Relaxed structures: PbS

The outermost plane of Pb on both faces of a (001) film of PbS was replaced by Cd, Sn or Hg. The film has 8 atoms in its cell. They relaxed, at the in-plane lattice that an earlier step gave it.

A (001) film of PbS, about 12 Å thick, relaxed in rVV10 (our DFT code):
8
Lattice="4.174 0 0 0 4.174 0 0 0 21.8541" pbc="T T F"
Pb 1.565 1.565 6.425
S 3.652 3.652 6.53
S 1.565 1.565 9.243
Pb 3.652 3.652 9.354
Pb 1.565 1.565 12.5
S 3.652 3.652 12.611
S 1.565 1.565 15.324
Pb 3.652 3.652 15.429

A (001) film of PbS, about 12 Å thick, relaxed in rev-vdW-DF2 (CP2K):
8
Lattice="4.174 0 0 0 4.174 0 0 0 21.8541" pbc="T T F"
Pb 1.565 1.565 6.377
S 3.652 3.652 6.544
S 1.565 1.565 9.182
Pb 3.652 3.652 9.347
Pb 1.565 1.565 12.507
S 3.652 3.652 12.672
S 1.565 1.565 15.31
Pb 3.652 3.652 15.477

A (001) film of PbS, about 12 Å thick, with Cd for the outermost Pb, relaxed in rVV10 (our DFT code):
8
Lattice="4.174 0 0 0 4.174 0 0 0 21.742" pbc="T T F"
S 3.652 3.652 6.391
Cd 1.565 1.565 6.596
S 1.565 1.565 9.205
Pb 3.652 3.652 9.239
Pb 1.565 1.565 12.503
S 3.652 3.652 12.537
Cd 3.652 3.652 15.146
S 1.565 1.565 15.351

A (001) film of PbS, about 12 Å thick, with Cd for the outermost Pb, relaxed in rev-vdW-DF2 (CP2K):
8
Lattice="4.174 0 0 0 4.174 0 0 0 21.742" pbc="T T F"
S 3.652 3.652 6.395
Cd 1.565 1.565 6.574
S 1.565 1.565 9.159
Pb 3.652 3.652 9.23
Pb 1.565 1.565 12.512
S 3.652 3.652 12.583
Cd 3.652 3.652 15.168
S 1.565 1.565 15.347

A (001) film of PbS, about 12 Å thick, with Sn for the outermost Pb, relaxed in rVV10 (our DFT code):
8
Lattice="4.174 0 0 0 4.174 0 0 0 21.742" pbc="T T F"
Sn 1.565 1.565 6.397
S 3.652 3.652 6.522
S 1.565 1.565 9.082
Pb 3.652 3.652 9.284
Pb 1.565 1.565 12.458
S 3.652 3.652 12.66
S 1.565 1.565 15.22
Sn 3.652 3.652 15.345

A (001) film of PbS, about 12 Å thick, with Sn for the outermost Pb, relaxed in rev-vdW-DF2 (CP2K):
8
Lattice="4.174 0 0 0 4.174 0 0 0 21.742" pbc="T T F"
Sn 1.565 1.565 6.338
S 3.652 3.652 6.522
S 1.565 1.565 9.014
Pb 3.652 3.652 9.266
Pb 1.565 1.565 12.476
S 3.652 3.652 12.728
S 1.565 1.565 15.22
Sn 3.652 3.652 15.404

A (001) film of PbS, about 12 Å thick, with Hg for the outermost Pb, relaxed in rVV10 (our DFT code):
8
Lattice="4.174 0 0 0 4.174 0 0 0 21.742" pbc="T T F"
S 3.652 3.652 6.376
Hg 1.565 1.565 6.519
Pb 3.652 3.652 9.246
S 1.565 1.565 9.353
S 3.652 3.652 12.389
Pb 1.565 1.565 12.495
Hg 3.652 3.652 15.223
S 1.565 1.565 15.366

A (001) film of PbS, about 12 Å thick, with Hg for the outermost Pb, relaxed in rev-vdW-DF2 (CP2K):
8
Lattice="4.174 0 0 0 4.174 0 0 0 21.742" pbc="T T F"
S 3.652 3.652 6.391
Hg 1.565 1.565 6.533
Pb 3.652 3.652 9.245
S 1.565 1.565 9.326
S 3.652 3.652 12.416
Pb 1.565 1.565 12.497
Hg 3.652 3.652 15.209
S 1.565 1.565 15.351
